Magnetic moments of NaFeZn3F9 (P-6c2)

The starting structure is that of KBe3ZnF9 (P-6c2), with Zn replaced by Fe, K replaced by Na, and Be replaced by Zn.

VASP relaxed the atoms and the lattice in PBE+U, with PBE PAW potentials (F, Na_pv, Fe_pv, Zn), a 520 eV cutoff, Gaussian smearing of 0.05 eV, U = 5.3 eV on Fe d and 4×4×2 k-points along the computed cell's own vectors. r2SCAN was run once at that geometry, with no U, from the same starting spins. The spins are collinear and spin–orbit coupling is left out, so no moment has an orbital part. An atom's moment is the part within a sphere round it, so the atoms' moments needn't add up to the cell's. In a test, such moments on V to Ni lay typically 0.2 to 0.4 μB from measured ordered moments. In a test, a search of spin orders like the one below ended with antiparallel spins for three in four known antiferromagnets, and with parallel ones for seven in eight ferromagnets.

Computing times, on virtual CPUs of a shared Intel Xeon server
Method | k-points | Work | Runs | Total CPU time
PBE+U (VASP) | 4×4×2 | 1 cell of 28 atoms, relaxed | 3 | 1.7 h
r2SCAN (VASP) | 4×4×2 | 1 cell of 28 atoms, fixed geometry | 1 | 80 min
A total includes any relaxation, mostly from another method's geometry, and further runs for band edges, spin states, other properties or references, whose cells and meshes can differ.

The atoms moved far, or the cell changed much in shape, as it relaxed. So its bonds may not be those of the starting structure. The PBE+U formation energy is against the pure elements, each relaxed by the same method but with no U on Fe. It includes the fitted corrections of Wang et al. (2021) that the Materials Project uses: −0.462 eV for each F and −2.256 eV for each Fe. In a test on known compounds, such values lay typically 0.05 eV per atom from measured enthalpies, and over 0.18 in one case of ten. It doesn't show whether the crystal is stable against other compounds.

The crystal is hexagonal, P-6c2 (No. 188), with a = 6.211 Å, c = 12.290 Å. These and the sites are of the conventional cell, and the computed one has 28 atoms.

Element | Site | Position | Spin moment in PBE+U (μB) | Spin moment in r2SCAN (μB)
F | 12l | 0.0337, 0.3984, 0.0944 | 0.02 | 0.03
F | 6k | 0.3222, 0.3023, 1/4 | 0.00 | 0.00
Na | 2e | 2/3, 1/3, 0 | 0.00 | 0.00
Fe | 2c | 1/3, 2/3, 0 | 3.79 | 3.74
Zn | 6k | 0.0162, 0.3473, 1/4 | 0.00 | 0.00

Property | Method and value
Net spin moment of the 28-atom cell | PBE+U gives 8.00 μB, r2SCAN gives 8.06 μB
Formation energy | PBE+U gives −2.593 eV/atom
Volume | PBE+U gives 14.66 Å³ per atom

In PBE+U the state given has parallel spins, and a gap at the computed k-points. Its spins started with sizes of 5 μB on Fe. The crystal was first relaxed from a start with parallel spins, and one other pattern of signs was then tried at that geometry. The first state is the one given. The other had antiparallel spins that cancel, and lay within 1 meV per atom of Fe of it, above or below. So small a difference leaves the true order open. The relaxation kept the symmetry of the atoms and their starting spins. Any distortions of under 0.02 Å were then averaged out.